Relaxed structures: Pd2GeO6

In a sheet of Pd2GeO6, one O atom in 30 (next to 2 Ge and 1 Pd) was replaced by N, F or As. All runs used one cell of 45 atoms, in which the atoms and the in-plane lattice relaxed.

A sheet of Pd2GeO6, relaxed in HSE06:
45
Lattice="6.1899 8.7199 0 -8.9727 5.8173 0 0 0 14.9945" pbc="T T F"
O 0.51 1.605 6.54
O -5.04 3.556 6.528
O -0.047 4.512 6.54
O -5.597 6.464 6.528
O 2.263 6.461 6.528
O -0.603 7.419 6.54
O -6.153 9.371 6.528
O 1.706 9.369 6.528
O -1.16 10.327 6.54
O -1.716 13.234 6.54
O -2.162 2.6 6.551
O -2.719 5.508 6.551
O -3.275 8.415 6.551
O 4.584 8.413 6.551
O -3.832 11.322 6.551
Ge 0 0 7.497
Ge -0.557 2.907 7.497
Pd -3.33 3.884 7.507
Pd -6.199 4.841 7.488
Pd 1.66 4.839 7.488
Ge -1.113 5.815 7.497
Pd -3.887 6.791 7.507
Pd 3.973 6.789 7.507
Pd -6.756 7.749 7.488
Pd 1.104 7.746 7.488
Ge -1.67 8.722 7.497
Pd -4.443 9.698 7.507
Pd 3.416 9.696 7.507
Pd 0.547 10.654 7.488
Ge -2.226 11.63 7.497
O 1.049 3.215 8.444
O -7.367 6.125 8.444
O 0.492 6.122 8.444
O -0.064 9.03 8.444
O -0.621 11.937 8.444
O -1.066 1.303 8.455
O -1.623 4.21 8.455
O -4.489 5.169 8.467
O 3.37 5.166 8.467
O -2.18 7.118 8.455
O -5.046 8.076 8.467
O 2.814 8.074 8.467
O -2.736 10.025 8.455
O 2.257 10.981 8.467
O -3.293 12.933 8.455

A sheet of Pd2GeO6, relaxed in PBEsol:
45
Lattice="6.2315 8.7642 0 -9.0278 5.8431 0 0 0 14.9945" pbc="T T F"
O 0.516 1.613 6.52
O -2.182 2.611 6.534
O -5.067 3.573 6.516
O -0.043 4.534 6.52
O -2.741 5.532 6.534
O -5.626 6.494 6.516
O 2.283 6.494 6.516
O -0.603 7.456 6.52
O -3.3 8.454 6.534
O 4.609 8.454 6.534
O -6.186 9.416 6.516
O 1.724 9.416 6.516
O -1.162 10.377 6.52
O -3.859 11.375 6.534
O -1.721 13.299 6.52
Ge 0 0 7.497
Ge -0.559 2.921 7.497
Pd -3.35 3.902 7.508
Pd -6.237 4.863 7.486
Pd 1.672 4.863 7.486
Ge -1.118 5.843 7.497
Pd -3.909 6.823 7.508
Pd 4 6.823 7.508
Pd -6.797 7.784 7.486
Pd 1.113 7.784 7.486
Ge -1.678 8.764 7.497
Pd -4.468 9.744 7.508
Pd 3.441 9.744 7.508
Pd 0.553 10.706 7.486
Ge -2.237 11.686 7.497
O -1.075 1.308 8.475
O 1.063 3.232 8.46
O -1.634 4.23 8.475
O -4.52 5.192 8.479
O 3.389 5.192 8.479
O -7.405 6.154 8.46
O 0.504 6.153 8.46
O -2.194 7.151 8.475
O -5.079 8.113 8.479
O 2.83 8.113 8.479
O -0.055 9.075 8.46
O -2.753 10.073 8.475
O 2.271 11.034 8.479
O -0.615 11.996 8.46
O -3.312 12.994 8.475

A sheet of Pd2GeO6, relaxed in r2SCAN:
45
Lattice="6.2353 8.7537 0 -9.0274 5.832 0 0 0 14.9945" pbc="T T F"
O 0.505 1.609 6.526
O -2.164 2.61 6.535
O -5.066 3.566 6.508
O -0.054 4.526 6.526
O -2.722 5.527 6.535
O -5.625 6.483 6.508
O 2.286 6.486 6.508
O -0.612 7.443 6.526
O -3.281 8.444 6.535
O 4.63 8.446 6.535
O -6.183 9.4 6.508
O 1.727 9.403 6.508
O -1.17 10.36 6.526
O -3.839 11.361 6.535
O -1.729 13.277 6.526
Ge 0 0 7.497
Ge -0.558 2.917 7.497
Pd -3.347 3.895 7.509
Pd -6.239 4.854 7.486
Pd 1.672 4.856 7.486
Ge -1.117 5.834 7.497
Pd -3.905 6.812 7.509
Pd 4.005 6.815 7.509
Pd -6.797 7.771 7.486
Pd 1.113 7.773 7.486
Ge -1.675 8.751 7.497
Pd -4.464 9.73 7.509
Pd 3.447 9.732 7.509
Pd 0.555 10.69 7.486
Ge -2.234 11.668 7.497
O -1.063 1.308 8.468
O 1.047 3.224 8.46
O -1.622 4.226 8.468
O -4.519 5.183 8.487
O 3.391 5.185 8.487
O -7.422 6.139 8.46
O 0.489 6.142 8.46
O -2.18 7.143 8.468
O -5.078 8.1 8.487
O 2.833 8.102 8.487
O -0.07 9.059 8.46
O -2.739 10.06 8.468
O 2.274 11.019 8.487
O -0.628 11.976 8.46
O -3.297 12.977 8.468

A sheet of Pd2GeO6, relaxed in HISS:
45
Lattice="6.1521 8.678 0 -8.9221 5.7924 0 0 0 14.9945" pbc="T T F"
O -5.014 3.54 6.544
O -5.568 6.434 6.544
O 2.246 6.43 6.544
O -6.122 9.329 6.544
O 1.692 9.324 6.544
O 0.508 1.597 6.558
O -2.15 2.589 6.568
O -0.046 4.491 6.558
O -2.704 5.483 6.568
O -0.6 7.385 6.558
O -3.258 8.377 6.568
O 4.556 8.373 6.568
O -1.154 10.279 6.558
O -3.812 11.271 6.568
O -1.708 13.174 6.558
Ge 0 0 7.497
Ge -0.554 2.894 7.497
Pd -3.312 3.866 7.506
Pd -6.164 4.82 7.489
Pd 1.65 4.816 7.489
Ge -1.108 5.788 7.497
Pd -3.866 6.76 7.506
Pd 3.948 6.756 7.506
Pd -6.718 7.714 7.489
Pd 1.096 7.71 7.489
Ge -1.662 8.682 7.497
Pd -4.42 9.654 7.506
Pd 3.394 9.65 7.506
Pd 0.542 10.604 7.489
Ge -2.216 11.576 7.497
O -1.062 1.297 8.437
O 1.042 3.2 8.427
O -1.616 4.191 8.437
O -7.326 6.098 8.427
O 0.488 6.094 8.427
O -2.17 7.085 8.437
O -0.066 8.988 8.427
O -2.724 9.979 8.437
O -0.62 11.882 8.427
O -3.278 12.873 8.437
O -4.462 5.146 8.451
O 3.352 5.142 8.451
O -5.016 8.04 8.451
O 2.798 8.036 8.451
O 2.244 10.93 8.451

N substituting for O (next to 2 Ge and 1 Pd) in a sheet of Pd2GeO6, 1 in 30, spin-polarized, relaxed in HSE06:
45
Lattice="6.1837 8.7546 0 -8.9798 5.8519 0 0 0 14.9945" pbc="T T F"
O 0.503 1.606 6.534
O -5.039 3.581 6.519
O -0.047 4.518 6.548
O -2.703 5.516 6.55
O -5.647 6.49 6.489
O 2.246 6.492 6.541
O -3.271 8.482 6.55
O -6.157 9.418 6.519
O 1.689 9.403 6.541
O -1.171 10.391 6.548
O -1.736 13.3 6.534
O -2.165 2.601 6.556
O -0.645 7.447 6.589
O 4.568 8.445 6.554
O -3.848 11.39 6.556
Ge 0 0 7.489
Ge -0.552 2.898 7.502
Pd -3.332 3.897 7.503
Pd 1.664 4.85 7.488
Pd -6.202 4.878 7.469
Ge -1.1 5.781 7.528
Pd -3.87 6.83 7.489
Pd 3.963 6.819 7.511
Pd -6.758 7.783 7.469
Pd 1.086 7.779 7.508
Ge -1.684 8.828 7.528
Pd 3.405 9.733 7.511
Pd -4.453 9.755 7.503
Pd 0.542 10.714 7.488
Ge -2.239 11.709 7.502
O 1.055 3.223 8.439
O -4.489 5.203 8.442
O -7.369 6.16 8.427
N -2.199 7.15 8.423
O -5.047 8.113 8.442
O -0.625 12.001 8.439
O -1.066 1.298 8.455
O -1.621 4.188 8.466
O 3.367 5.188 8.465
O 0.507 6.13 8.455
O 2.801 8.107 8.469
O -0.061 9.097 8.455
O -2.756 10.116 8.466
O 2.249 11.029 8.465
O -3.308 13.007 8.455

N substituting for O (next to 2 Ge and 1 Pd) in a sheet of Pd2GeO6, 1 in 30, spin-polarized, relaxed in PBEsol:
45
Lattice="6.2201 8.8003 0 -9.0305 5.8809 0 0 0 14.9945" pbc="T T F"
O 0.51 1.615 6.513
O -2.184 2.61 6.539
O -5.066 3.596 6.507
O -0.048 4.544 6.533
O -2.727 5.535 6.526
O -5.662 6.526 6.482
O 2.261 6.526 6.531
O -3.3 8.53 6.526
O 4.589 8.488 6.538
O -6.19 9.468 6.507
O 1.701 9.451 6.531
O -1.177 10.441 6.533
O -3.876 11.449 6.539
O -1.74 13.369 6.513
O -0.633 7.488 6.564
Ge -0.555 2.913 7.502
Pd -3.35 3.912 7.503
Pd -6.234 4.901 7.466
Pd 1.672 4.876 7.489
Ge -1.116 5.812 7.54
Ge -9.029 5.881 7.488
Pd -3.883 6.866 7.487
Pd 3.986 6.856 7.514
Pd -6.794 7.824 7.466
Pd 1.089 7.818 7.509
Ge -1.701 8.868 7.54
Pd -4.479 9.808 7.503
Pd 3.426 9.782 7.514
Pd 0.544 10.768 7.489
Ge -2.25 11.77 7.502
O -7.4 6.193 8.441
N -2.208 7.187 8.419
O -1.073 1.303 8.474
O 1.07 3.238 8.455
O -1.636 4.204 8.488
O -4.515 5.229 8.451
O 3.383 5.216 8.478
O 0.516 6.163 8.473
O 2.814 8.148 8.481
O -5.075 8.154 8.451
O -0.055 9.145 8.473
O -2.778 10.17 8.488
O 2.26 11.083 8.478
O -0.62 12.067 8.455
O -3.326 13.074 8.474

N substituting for O (next to 2 Ge and 1 Pd) in a sheet of Pd2GeO6, 1 in 30, spin-polarized, relaxed in r2SCAN:
45
Lattice="6.2259 8.7902 0 -9.0321 5.8694 0 0 0 14.9945" pbc="T T F"
O 0.498 1.61 6.519
O -2.167 2.61 6.539
O -5.065 3.591 6.499
O -0.055 4.533 6.536
O -2.708 5.534 6.533
O -5.668 6.513 6.47
O 2.265 6.518 6.523
O -3.279 8.517 6.533
O 4.611 8.481 6.538
O 1.706 9.439 6.523
O -6.187 9.451 6.499
O -1.184 10.426 6.536
O -3.856 11.434 6.539
O -1.748 13.347 6.519
O -0.652 7.474 6.575
Ge 0.001 0 7.488
Ge -0.553 2.908 7.502
Pd -3.348 3.908 7.504
Pd -6.239 4.893 7.465
Pd 1.674 4.868 7.487
Ge -1.108 5.801 7.533
Pd 3.992 6.848 7.513
Pd -3.885 6.855 7.491
Pd -6.797 7.809 7.465
Pd 1.092 7.807 7.508
Ge -1.694 8.86 7.533
Pd -4.474 9.792 7.504
Pd 3.433 9.77 7.513
Pd 0.547 10.754 7.487
Ge -2.247 11.753 7.502
O -7.42 6.178 8.441
N -2.199 7.177 8.43
O -1.062 1.303 8.467
O 1.054 3.231 8.454
O -1.62 4.201 8.481
O -4.518 5.22 8.461
O 3.386 5.209 8.485
O 0.502 6.15 8.471
O -5.077 8.14 8.461
O 2.818 8.138 8.489
O -0.068 9.13 8.471
O -2.76 10.157 8.481
O 2.264 11.07 8.485
O -0.634 12.046 8.454
O -3.311 13.056 8.467

N substituting for O (next to 2 Ge and 1 Pd) in a sheet of Pd2GeO6, 1 in 30, spin-polarized, relaxed in HISS:
45
Lattice="6.1507 8.7082 0 -8.932 5.8209 0 0 0 14.9945" pbc="T T F"
O -5.014 3.562 6.536
O -5.622 6.455 6.505
O -6.125 9.367 6.536
O 0.5 1.598 6.552
O -2.153 2.589 6.572
O -0.044 4.495 6.563
O -2.689 5.492 6.57
O 2.234 6.457 6.555
O -0.64 7.408 6.606
O -3.252 8.433 6.57
O 4.545 8.401 6.571
O 1.679 9.353 6.555
O -1.163 10.336 6.563
O -3.826 11.328 6.572
O -1.726 13.229 6.552
Ge -0.001 0 7.489
Ge -0.55 2.885 7.502
Pd -3.314 3.878 7.502
Pd 1.656 4.825 7.488
Pd -6.171 4.852 7.471
Ge -1.091 5.754 7.523
Pd -3.856 6.793 7.491
Pd 3.942 6.782 7.509
Pd -6.724 7.741 7.471
Pd 1.083 7.738 7.507
Ge -1.67 8.779 7.523
Pd -4.429 9.702 7.502
Pd 3.387 9.682 7.509
Pd 0.54 10.657 7.488
Ge -2.227 11.646 7.502
O -1.062 1.292 8.437
O 1.047 3.207 8.422
O -1.613 4.169 8.447
O -4.466 5.175 8.429
O 3.351 5.16 8.448
O -7.332 6.127 8.411
O 0.503 6.099 8.437
N -2.192 7.111 8.419
O -5.021 8.071 8.429
O -0.061 9.047 8.437
O -2.74 10.059 8.447
O 2.239 10.972 8.448
O -0.623 11.935 8.422
O -3.291 12.936 8.437
O 2.789 8.065 8.452

F substituting for O (next to 2 Ge and 1 Pd) in a sheet of Pd2GeO6, 1 in 30, spin-polarized, relaxed in HSE06:
45
Lattice="6.2235 8.7485 0 -9.0145 5.8315 0 0 0 14.9945" pbc="T T F"
O -5.772 6.452 6.446
O 0.473 1.602 6.533
O -5.054 3.581 6.524
O -0.022 4.498 6.513
O 2.277 6.479 6.524
O -6.165 9.385 6.524
O 1.718 9.4 6.524
O -1.15 10.392 6.513
O -1.76 13.266 6.533
O -2.172 2.614 6.57
O -2.674 5.549 6.617
O -0.643 7.434 6.577
O -3.226 8.436 6.617
O 4.59 8.436 6.557
O -3.844 11.348 6.57
Ge -1.053 5.77 7.445
Ge -1.638 8.83 7.445
Ge -0.558 2.895 7.51
Pd -3.345 3.909 7.522
Pd 1.685 4.838 7.473
Pd -6.257 4.856 7.462
Pd -3.934 6.804 7.533
Pd 3.989 6.804 7.507
Pd -6.812 7.756 7.462
Pd 1.111 7.77 7.48
Ge 6.205 8.745 7.485
Pd -4.456 9.712 7.522
Pd 3.429 9.731 7.507
Pd 0.562 10.707 7.473
Ge -2.24 11.684 7.51
O 1.049 3.232 8.438
O -7.428 6.135 8.423
O 0.512 6.124 8.418
O -0.053 9.078 8.418
O -0.622 11.964 8.438
O -1.087 1.298 8.461
O -1.609 4.225 8.459
O -4.565 5.169 8.452
O 3.383 5.172 8.457
O -5.124 8.091 8.452
O 2.814 8.096 8.45
O -2.726 10.059 8.459
O 2.263 11.023 8.457
O -3.322 12.973 8.461
F -1.929 7.188 8.654

F substituting for O (next to 2 Ge and 1 Pd) in a sheet of Pd2GeO6, 1 in 30, spin-polarized, relaxed in PBEsol:
45
Lattice="6.2646 8.789 0 -9.0677 5.854 0 0 0 14.9945" pbc="T T F"
O -5.796 6.48 6.439
O 0.478 1.611 6.51
O -5.081 3.596 6.512
O -0.02 4.52 6.496
O 2.295 6.508 6.514
O 4.614 8.473 6.54
O -6.197 9.425 6.512
O 1.734 9.443 6.514
O -1.152 10.435 6.496
O -1.764 13.323 6.51
O -2.19 2.625 6.553
O -2.694 5.574 6.597
O -0.644 7.467 6.56
O -3.248 8.468 6.597
O -3.869 11.395 6.553
Ge -0.56 2.907 7.508
Pd -3.363 3.927 7.522
Pd -6.295 4.874 7.459
Pd 1.696 4.86 7.473
Ge -1.061 5.795 7.452
Pd -3.947 6.834 7.533
Pd 4.016 6.834 7.508
Pd -6.853 7.788 7.459
Pd 1.117 7.804 7.481
Ge 6.245 8.785 7.485
Ge -1.648 8.866 7.452
Pd -4.478 9.752 7.522
Pd 3.453 9.775 7.508
Pd 0.568 10.753 7.473
Ge -2.25 11.735 7.508
O -7.468 6.16 8.438
O 0.522 6.152 8.439
O -0.045 9.118 8.439
O -1.095 1.303 8.48
O 1.065 3.244 8.454
O -1.622 4.244 8.48
O -4.59 5.2 8.458
O 3.404 5.193 8.469
O -5.148 8.115 8.458
O 2.832 8.132 8.461
O -2.743 10.1 8.48
O 2.278 11.074 8.469
O -0.616 12.022 8.454
O -3.34 13.027 8.48
F -1.942 7.218 8.678

F substituting for O (next to 2 Ge and 1 Pd) in a sheet of Pd2GeO6, 1 in 30, spin-polarized, relaxed in r2SCAN:
45
Lattice="6.2695 8.7806 0 -9.0691 5.8443 0 0 0 14.9945" pbc="T T F"
O -5.799 6.47 6.429
O 0.468 1.606 6.518
O -5.08 3.591 6.504
O -0.028 4.512 6.5
O 2.3 6.501 6.506
O 4.636 8.468 6.541
O -6.195 9.412 6.504
O 1.739 9.432 6.506
O -1.16 10.422 6.5
O -1.772 13.305 6.518
O -2.174 2.625 6.554
O -2.678 5.57 6.601
O -0.652 7.456 6.564
O -3.231 8.459 6.601
O -3.85 11.383 6.554
Ge -1.057 5.787 7.446
Ge -1.644 8.856 7.446
Ge -0.559 2.903 7.509
Pd -3.361 3.921 7.524
Pd -6.297 4.867 7.459
Pd 1.697 4.854 7.472
Pd -3.95 6.824 7.538
Pd 4.022 6.828 7.508
Pd -6.854 7.776 7.459
Pd 1.12 7.795 7.48
Ge 6.251 8.777 7.485
Pd -4.475 9.74 7.524
Pd 3.46 9.765 7.508
Pd 0.57 10.741 7.472
Ge -2.247 11.72 7.509
O -7.485 6.148 8.438
O 0.508 6.141 8.435
O -0.059 9.105 8.435
O -1.083 1.304 8.474
O 1.048 3.238 8.453
O -1.606 4.241 8.473
O -4.595 5.187 8.471
O 3.406 5.189 8.477
O -5.154 8.108 8.471
O 2.835 8.123 8.47
O -2.726 10.09 8.473
O 2.282 11.06 8.477
O -0.63 12.003 8.453
O -3.325 13.013 8.474
F -1.939 7.209 8.66

F substituting for O (next to 2 Ge and 1 Pd) in a sheet of Pd2GeO6, 1 in 30, spin-polarized, relaxed in HISS:
45
Lattice="6.1856 8.7073 0 -8.9641 5.8073 0 0 0 14.9945" pbc="T T F"
O -5.027 3.566 6.541
O -0.02 4.477 6.528
O -5.745 6.424 6.466
O 2.261 6.45 6.539
O -6.133 9.344 6.541
O 1.705 9.356 6.539
O -1.144 10.347 6.528
O 0.472 1.594 6.553
O -2.159 2.601 6.587
O -2.658 5.522 6.633
O -0.642 7.4 6.591
O -3.21 8.402 6.633
O 4.563 8.397 6.575
O -3.824 11.3 6.587
O -1.751 13.207 6.553
Ge -1.046 5.741 7.438
Ge -1.63 8.793 7.438
Ge -0.555 2.881 7.511
Pd -3.327 3.891 7.521
Pd -6.221 4.837 7.466
Pd 1.675 4.815 7.473
Pd -3.912 6.774 7.533
Pd 3.964 6.772 7.507
Pd -6.773 7.722 7.466
Pd 1.103 7.734 7.479
Ge 6.169 8.704 7.487
Pd -4.433 9.67 7.521
Pd 3.407 9.685 7.507
Pd 0.556 10.658 7.473
Ge -2.23 11.633 7.511
O -1.082 1.292 8.445
O 1.041 3.219 8.421
O -1.6 4.205 8.439
O -4.536 5.144 8.439
O 3.364 5.148 8.441
O -7.386 6.109 8.409
O 0.504 6.096 8.399
O -5.094 8.06 8.439
O 2.795 8.058 8.435
O -0.058 9.036 8.399
O -2.713 10.016 8.439
O 2.249 10.972 8.441
O -0.622 11.908 8.421
O -3.307 12.915 8.445
F -1.931 7.154 8.637

As substituting for O (next to 2 Ge and 1 Pd) in a sheet of Pd2GeO6, 1 in 30, spin-polarized, relaxed in HSE06:
45
Lattice="6.1983 8.8183 0 -9.0169 5.9057 0 0 0 14.9945" pbc="T T F"
O -5.755 6.53 6.389
O 0.49 1.614 6.479
O -2.181 2.618 6.524
O -5.048 3.628 6.483
O -0.047 4.547 6.544
O 2.23 6.546 6.53
O 4.563 8.505 6.508
O -6.17 9.488 6.483
O 1.671 9.464 6.53
O -1.184 10.481 6.544
O -3.878 11.486 6.524
O -1.767 13.405 6.479
O -2.675 5.581 6.627
O -3.243 8.549 6.627
O -0.723 7.493 6.748
Pd -6.234 4.932 7.406
Pd -6.791 7.838 7.406
Ge 6.196 8.818 7.422
Ge -0.546 2.885 7.471
Pd -3.341 3.919 7.488
Pd 1.684 4.873 7.459
Pd -3.888 6.888 7.533
Pd 3.969 6.874 7.469
Pd 1.084 7.839 7.523
Pd -4.476 9.848 7.488
Pd 3.409 9.802 7.469
Pd 0.547 10.818 7.459
Ge -2.26 11.841 7.471
Ge -1.075 5.741 7.573
Ge -1.698 8.992 7.573
O -1.067 1.284 8.402
O 1.066 3.237 8.396
O -4.538 5.231 8.411
O 3.379 5.234 8.423
O -7.409 6.214 8.358
O -5.104 8.187 8.411
O 2.818 8.171 8.428
O 2.255 11.108 8.423
O -0.632 12.109 8.396
O -3.336 13.137 8.402
O -1.613 4.113 8.463
O 0.564 6.151 8.46
O -0.022 9.216 8.46
O -2.798 10.306 8.463
As -2.237 7.203 9.25

As substituting for O (next to 2 Ge and 1 Pd) in a sheet of Pd2GeO6, 1 in 30, spin-polarized, relaxed in PBEsol:
45
Lattice="6.2318 8.8616 0 -9.064 5.9336 0 0 0 14.9945" pbc="T T F"
O -5.742 6.57 6.403
O 0.503 1.624 6.458
O -2.199 2.629 6.504
O -5.077 3.646 6.473
O -0.052 4.575 6.532
O 2.246 6.575 6.517
O 4.583 8.546 6.487
O -6.203 9.532 6.473
O 1.683 9.514 6.517
O -1.191 10.524 6.532
O -3.905 11.54 6.504
O -1.765 13.472 6.458
O -2.71 5.606 6.602
O -3.28 8.585 6.602
O -0.708 7.533 6.708
Ge -0.001 0 7.423
Pd -6.263 4.952 7.411
Pd -6.824 7.88 7.411
Ge -0.55 2.902 7.468
Pd -3.359 3.935 7.488
Pd 1.691 4.9 7.46
Pd -3.909 6.92 7.538
Pd 3.991 6.909 7.468
Pd 1.086 7.877 7.517
Pd 3.428 9.849 7.468
Pd -4.5 9.898 7.488
Pd 0.549 10.867 7.46
Ge -2.272 11.895 7.468
Ge -1.094 5.781 7.583
Ge -1.714 9.019 7.583
O -1.073 1.29 8.42
O 1.081 3.249 8.412
O -4.56 5.253 8.43
O 3.395 5.262 8.434
O -7.438 6.245 8.377
O -5.13 8.23 8.43
O 2.832 8.211 8.435
O 2.267 11.159 8.434
O -0.627 12.175 8.412
O -3.353 13.2 8.42
O -1.631 4.132 8.485
O 0.574 6.19 8.476
O -0.013 9.255 8.476
O -2.822 10.353 8.485
As -2.25 7.238 9.253

As substituting for O (next to 2 Ge and 1 Pd) in a sheet of Pd2GeO6, 1 in 30, spin-polarized, relaxed in r2SCAN:
45
Lattice="6.2374 8.8554 0 -9.067 5.9257 0 0 0 14.9945" pbc="T T F"
O -5.752 6.56 6.386
O 0.489 1.619 6.461
O -2.183 2.629 6.506
O -5.074 3.643 6.463
O -0.06 4.566 6.533
O 2.248 6.572 6.51
O 4.604 8.543 6.488
O -6.199 9.522 6.463
O 1.686 9.504 6.51
O -1.199 10.516 6.533
O -3.888 11.532 6.506
O -1.777 13.457 6.461
O -2.69 5.605 6.614
O -3.259 8.579 6.614
O -0.727 7.522 6.726
Ge -0.001 0 7.42
Pd -6.267 4.948 7.405
Pd -6.827 7.869 7.405
Ge -0.548 2.897 7.467
Pd -3.357 3.931 7.491
Pd 1.693 4.893 7.457
Pd -3.908 6.913 7.548
Pd 3.997 6.904 7.468
Pd 1.089 7.87 7.52
Pd 3.435 9.841 7.468
Pd -4.497 9.888 7.491
Pd 0.551 10.86 7.457
Ge -2.269 11.887 7.467
Ge -1.085 5.768 7.579
Ge -1.708 9.02 7.579
O -1.062 1.29 8.413
O 1.066 3.243 8.408
O -4.567 5.245 8.437
O 3.397 5.258 8.441
O -7.457 6.234 8.372
O -5.136 8.22 8.437
O 2.835 8.204 8.444
O 2.269 11.149 8.441
O -0.641 12.161 8.408
O -3.34 13.19 8.413
O -1.614 4.128 8.478
O 0.561 6.173 8.474
O -0.028 9.252 8.474
O -2.804 10.349 8.478
As -2.245 7.232 9.263

As substituting for O (next to 2 Ge and 1 Pd) in a sheet of Pd2GeO6, 1 in 30, spin-polarized, relaxed in HISS:
45
Lattice="6.1659 8.7727 0 -8.9699 5.8752 0 0 0 14.9945" pbc="T T F"
O -5.743 6.493 6.398
O 0.485 1.606 6.499
O -2.169 2.604 6.543
O -5.022 3.609 6.499
O 2.218 6.513 6.546
O 4.539 8.461 6.528
O -6.139 9.44 6.499
O 1.663 9.414 6.546
O -3.858 11.427 6.543
O -1.76 13.335 6.499
O -0.042 4.522 6.556
O -2.655 5.554 6.645
O -3.221 8.506 6.645
O -1.173 10.43 6.556
O -0.719 7.455 6.766
Pd -6.203 4.907 7.407
Pd -6.757 7.797 7.407
Ge 6.163 8.772 7.424
Ge -0.543 2.871 7.472
Pd -3.324 3.901 7.488
Pd 1.677 4.848 7.46
Pd 3.948 6.838 7.47
Pd -3.868 6.852 7.529
Pd 1.082 7.799 7.523
Pd -4.453 9.795 7.488
Pd 3.39 9.752 7.47
Pd 0.545 10.762 7.46
Ge -2.248 11.779 7.472
Ge -1.064 5.712 7.563
Ge -1.684 8.946 7.563
O -7.371 6.181 8.344
O -1.065 1.279 8.389
O 1.059 3.224 8.381
O -1.604 4.099 8.444
O -4.515 5.203 8.393
O 3.363 5.205 8.408
O 0.559 6.118 8.442
O -5.078 8.145 8.393
O 2.803 8.129 8.414
O -0.025 9.169 8.442
O -2.78 10.246 8.444
O 2.244 11.053 8.408
O -0.629 12.043 8.381
O -3.321 13.066 8.389
As -2.229 7.166 9.241
